Relaxed structures: La2Ru2GeSi

In La2Ru2GeSi at 4 GPa, every La atom was replaced by Y or Nd. Each began in the structure of La2Ru2GeSi, and the atoms and the lattice relaxed at 4 GPa within its symmetry.

La2Ru2GeSi (P4mm), at 4 GPa, relaxed in PBEsol (our DFT code):
{"group": "P4mm", "cell": {"a": 4.206, "c": 6.829}, "sites": [["Ge", "1a", 0, 0, 0.498], ["La", "1a", 0, 0, 0.0083], ["La", "1b", 0.5, 0.5, 0.364], ["Ru", "2c", 0, 0.5, 0.6908], ["Si", "1b", 0.5, 0.5, 0.8608]]}

La2Ru2GeSi (P4mm), at 4 GPa, relaxed in LDA (GPAW):
{"group": "P4mm", "cell": {"a": 4.178, "c": 6.776}, "sites": [["Ge", "1a", 0, 0, 0.4978], ["La", "1a", 0, 0, 0.0095], ["La", "1b", 0.5, 0.5, 0.3627], ["Ru", "2c", 0, 0.5, 0.6905], ["Si", "1b", 0.5, 0.5, 0.8618]]}

La2Ru2GeSi (P4mm), at 4 GPa, relaxed in HSEsol (our DFT code):
{"group": "P4mm", "cell": {"a": 4.203, "c": 6.86}, "sites": [["Ge", "1a", 0, 0, 0.5044], ["La", "1a", 0, 0, 0.0056], ["La", "1b", 0.5, 0.5, 0.3668], ["Ru", "2c", 0, 0.5, 0.6908], ["Si", "1b", 0.5, 0.5, 0.8545]]}

Y2Ru2GeSi (P4mm), at 4 GPa, relaxed in PBEsol (our DFT code):
{"group": "P4mm", "cell": {"a": 4.15, "c": 6.413}, "sites": [["Ge", "1a", 0, 0, 0.4776], ["Ru", "2c", 0, 0.5, 0.6915], ["Si", "1b", 0.5, 0.5, 0.8794], ["Y", "1a", 0, 0, 0.0068], ["Y", "1b", 0.5, 0.5, 0.3661]]}

Y2Ru2GeSi (P4mm), at 4 GPa, relaxed in LDA (GPAW):
{"group": "P4mm", "cell": {"a": 4.116, "c": 6.362}, "sites": [["Ge", "1a", 0, 0, 0.4761], ["Ru", "2c", 0, 0.5, 0.691], ["Si", "1b", 0.5, 0.5, 0.8818], ["Y", "1a", 0, 0, 0.0069], ["Y", "1b", 0.5, 0.5, 0.366]]}

Y2Ru2GeSi (P4mm), at 4 GPa, relaxed in r2SCAN (VASP):
{"group": "P4mm", "cell": {"a": 4.202, "c": 6.413}, "sites": [["Ge", "1a", 0, 0, 0.4796], ["Ru", "2c", 0, 0.5, 0.6918], ["Si", "1b", 0.5, 0.5, 0.8766], ["Y", "1a", 0, 0, 0.0043], ["Y", "1b", 0.5, 0.5, 0.3688]]}

Y2Ru2GeSi (P4mm), at 4 GPa, relaxed in HSEsol (our DFT code):
{"group": "P4mm", "cell": {"a": 4.167, "c": 6.356}, "sites": [["Ge", "1a", 0, 0, 0.4827], ["Ru", "2c", 0, 0.5, 0.6918], ["Si", "1b", 0.5, 0.5, 0.8739], ["Y", "1a", 0, 0, 0.003], ["Y", "1b", 0.5, 0.5, 0.3697]]}

Y2Ru2GeSi (P4mm), at 4 GPa, relaxed in HSE06 (our DFT code):
{"group": "P4mm", "cell": {"a": 4.197, "c": 6.396}, "sites": [["Ge", "1a", 0, 0, 0.4829], ["Ru", "2c", 0, 0.5, 0.6921], ["Si", "1b", 0.5, 0.5, 0.8732], ["Y", "1a", 0, 0, 0.0025], ["Y", "1b", 0.5, 0.5, 0.37]]}

Nd2Ru2GeSi (P4mm), at 4 GPa, spin-polarized, relaxed in PBEsol (our DFT code):
{"group": "P4mm", "cell": {"a": 4.177, "c": 6.582}, "sites": [["Ge", "1a", 0, 0, 0.4884], ["Nd", "1a", 0, 0, 0.0099], ["Nd", "1b", 0.5, 0.5, 0.3616], ["Ru", "2c", 0, 0.5, 0.6915], ["Si", "1b", 0.5, 0.5, 0.8699]]}

Nd2Ru2GeSi (P4mm), at 4 GPa, spin-polarized, relaxed in HSEsol (our DFT code):
{"group": "P4mm", "cell": {"a": 4.182, "c": 6.654}, "sites": [["Ge", "1a", 0, 0, 0.4935], ["Nd", "1a", 0, 0, 0.0026], ["Nd", "1b", 0.5, 0.5, 0.3706], ["Ru", "2c", 0, 0.5, 0.691], ["Si", "1b", 0.5, 0.5, 0.8641]]}

Nd2Ru2GeSi (P4mm), at 4 GPa, spin-polarized, relaxed in HSE06 (our DFT code):
{"group": "P4mm", "cell": {"a": 4.216, "c": 6.71}, "sites": [["Ge", "1a", 0, 0, 0.495], ["Nd", "1a", 0, 0, 0.0026], ["Nd", "1b", 0.5, 0.5, 0.3702], ["Ru", "2c", 0, 0.5, 0.6914], ["Si", "1b", 0.5, 0.5, 0.8621]]}
